Relaxed structures: CoNiO2

Biaxial strain was applied to CoNiO2 in the (001) plane. Positive strain is tensile. The atoms and the rest of the lattice relaxed, so that the only stress is the imposed one.

CoNiO2 (P2/m), spin-polarized, relaxed in LDA (VASP):
{"group": "P2/m", "cell": {"a": 3.0, "b": 2.765, "c": 4.098, "beta": 90.04}, "sites": [["Co", "1h", 0.5, 0.5, 0.5], ["Ni", "1a", 0, 0, 0], ["O", "1c", 0, 0, 0.5], ["O", "1e", 0.5, 0.5, 0]]}

CoNiO2 (P2/m), -2.4% biaxial strain in the (001) plane, spin-polarized, relaxed in LDA (VASP):
{"group": "P2/m", "cell": {"a": 2.928, "b": 2.699, "c": 4.191, "beta": 90.29}, "sites": [["Co", "1h", 0.5, 0.5, 0.5], ["Ni", "1a", 0, 0, 0], ["O", "1c", 0, 0, 0.5], ["O", "1e", 0.5, 0.5, 0]]}

CoNiO2 (P2/m), -1.2% biaxial strain in the (001) plane, spin-polarized, relaxed in LDA (VASP):
{"group": "P2/m", "cell": {"a": 2.964, "b": 2.732, "c": 4.143, "beta": 90.15}, "sites": [["Co", "1h", 0.5, 0.5, 0.5], ["Ni", "1a", 0, 0, 0], ["O", "1c", 0, 0, 0.5], ["O", "1e", 0.5, 0.5, 0]]}

CoNiO2 (P2/m), +1.2% biaxial strain in the (001) plane, spin-polarized, relaxed in LDA (VASP):
{"group": "P2/m", "cell": {"a": 3.036, "b": 2.798, "c": 4.055, "beta": 90.1}, "sites": [["Co", "1h", 0.5, 0.5, 0.5], ["Ni", "1a", 0, 0, 0], ["O", "1c", 0, 0, 0.5], ["O", "1e", 0.5, 0.5, 0]]}

CoNiO2 (P2/m), +2.4% biaxial strain in the (001) plane, spin-polarized, relaxed in LDA (VASP):
{"group": "P2/m", "cell": {"a": 3.072, "b": 2.832, "c": 4.015, "beta": 90.19}, "sites": [["Co", "1h", 0.5, 0.5, 0.5], ["Ni", "1a", 0, 0, 0], ["O", "1c", 0, 0, 0.5], ["O", "1e", 0.5, 0.5, 0]]}

CoNiO2 (P2/m), +2.4% biaxial strain in the (001) plane, other dimensions held, spin-polarized, relaxed in LDA (VASP):
{"group": "P2/m", "cell": {"a": 3.072, "b": 2.832, "c": 4.098, "beta": 90.05}, "sites": [["Co", "1h", 0.5, 0.5, 0.5], ["Ni", "1a", 0, 0, 0], ["O", "1c", 0, 0, 0.5], ["O", "1e", 0.5, 0.5, 0]]}
